Computed properties of Sn2SbAuSe5 (P3m1)

Sn2SbAuSe5 was built from Ge2SbAuTe5 (P3m1; itself made from Ge2Sb2Te5 by substitution) by replacing Ge by Sn, then replacing Te by Se.

The geometry is from PBE (VASP, 450 eV cutoff) under symmetry constraints. Values from the machine-learned potential PET-OMAD-S follow a separate relaxation.

Computing times, on virtual CPUs of a shared server
Method | k-points | One run
PBE (VASP) | 9×9×2 | not given
r2SCAN (GPAW) | 9×9×2 | 5.6 min on 4 CPUs
PET-OMAD-S | n/a | under 1 s on 1 CPU
One run is the wall time to compute the 9-atom cell from scratch, at fixed geometry with those k-points, plus any analysis of its bands, orbitals and charges, which differs between methods.

A machine-learned potential finds that this structure, once disturbed, distorts and gains at least 12 meV per atom. The density of states is a broadened average over interpolated bands, and can be 20% or more from the value at the Fermi level itself.

Property | Method and value
Formation energy (eV/atom) | PBE gives −0.216, PET-OMAD-S gives −0.231
Volume per atom (Å³) | PBE gives 26.23, PET-OMAD-S gives 23.99
Density of states at E_F (states/eV per atom) | PBE gives 0.44

It has no band gap in PBE.

At 0 K, PET-OMAD-S finds it unstable against strain.

The crystal is trigonal (P3m1). Its primitive cell in POSCAR format:
Sn2SbAuSe5
1.0
2.0654 -3.5773 0
2.0654 3.5773 0
0 0 15.9744
Sn Sb Se Au
2 1 5 1
Direct
0.3333 0.6667 0.8763
0.6667 0.3333 0.1063
0 0 0.3382
0 0 0.9968
0.6667 0.3333 0.7795
0.3333 0.6667 0.2185
0.3333 0.6667 0.5982
0.6667 0.3333 0.4322
0 0 0.6541